Tetragonal NiPtCo6 from first principles

NiPtCo6 was built from PtCu3 (I4/mmm) by making a 2 + 2 superlattice of Pt and Ni (001) planes, then replacing Cu by Co.

The geometry is from r2SCAN (VASP, 500 eV cutoff) under symmetry constraints. Values from PBEsol (VASP) and the machine-learned potential SevenNet-0 follow a separate relaxation.

Computing times, on virtual CPUs of a shared Intel Xeon server
Method | k-points | One run
r2SCAN (VASP) | 9×9×2 | 11 min on 16 CPUs
PBEsol (VASP) | 9×9×2 | 2.8 min on 12 CPUs
SevenNet-0 | n/a | under 1 s on 1 CPU
One run is the wall time to compute the 16-atom cell from scratch, at fixed geometry with those k-points, plus any analysis of its bands, orbitals and charges, which differs between methods.

r2SCAN tends to overstate a metal's moments. The density of states is a broadened average over interpolated bands, and can be 20% or more from the value at the Fermi level itself. The spins were started parallel, and another order may lie lower.

The crystal is tetragonal, P4/nmm (No. 129, origin choice 1), with a = 3.600 Å, c = 14.140 Å. Its sites are Co 4f (0, 0, 0.2375), 2a (0, 0, 0), 2b (0, 0, 1/2), 2c (1/2, 0, 0.1187), 2c (1/2, 0, 0.3691); Ni 2c (0, 1/2, 0.1182); Pt 2c (0, 1/2, 0.3686).

At 0 K, SevenNet-0 finds no imaginary vibration in a supercell of 64 atoms.

Property | r2SCAN | PBEsol | SevenNet-0
Formation energy (eV/atom) | −0.053 | −0.012 | −0.016
Spin moment per atom (μB) | 1.56 | 1.37 | n/a
Volume per atom (Å³) | 11.46 | 11.05 | 11.46
Bulk modulus (GPa) | n/a | n/a | 196
Density of states within 0.4 eV of E_F (states/eV per atom) | 0.88 | 1.13 | n/a

It has no band gap in r2SCAN, and the states at the Fermi level are mainly Co d.